Relaxed structures: HfTaNbC3

Superlattices of HfTaNbC3 and TiTaNbC3 were built with (0001) interfaces. Each has n planes of Hf and then n of Ti, and n was varied. Each stands free: its atoms and lattice relaxed, so the two kinds of layer share one in-plane lattice. The two pure crystals are given unstrained, in the same structure.

HfTiTa2Nb2C6 (P3m1), 2 + 2 superlattice, relaxed in PBEsol:
{"group": "P3m1", "cell": {"a": 3.147, "c": 30.773}, "sites": [["C", "1a", 0, 0, 0.046], ["C", "1a", 0, 0, 0.2911], ["C", "1a", 0, 0, 0.5363], ["C", "1a", 0, 0, 0.7912], ["C", "1b", "1/3", "2/3", 0.1296], ["C", "1b", "1/3", "2/3", 0.3749], ["C", "1b", "1/3", "2/3", 0.6204], ["C", "1b", "1/3", "2/3", 0.8751], ["C", "1c", "2/3", "1/3", 0.2091], ["C", "1c", "2/3", "1/3", 0.4544], ["C", "1c", "2/3", "1/3", 0.7089], ["C", "1c", "2/3", "1/3", 0.9635], ["Hf", "1a", 0, 0, 0.664], ["Hf", "1a", 0, 0, 0.9188], ["Nb", "1c", "2/3", "1/3", 0.088], ["Nb", "1c", "2/3", "1/3", 0.3335], ["Nb", "1c", "2/3", "1/3", 0.5786], ["Nb", "1c", "2/3", "1/3", 0.833], ["Ta", "1b", "1/3", "2/3", 0.0051], ["Ta", "1b", "1/3", "2/3", 0.25], ["Ta", "1b", "1/3", "2/3", 0.4955], ["Ta", "1b", "1/3", "2/3", 0.7505], ["Ti", "1a", 0, 0, 0.1687], ["Ti", "1a", 0, 0, 0.4139]]}
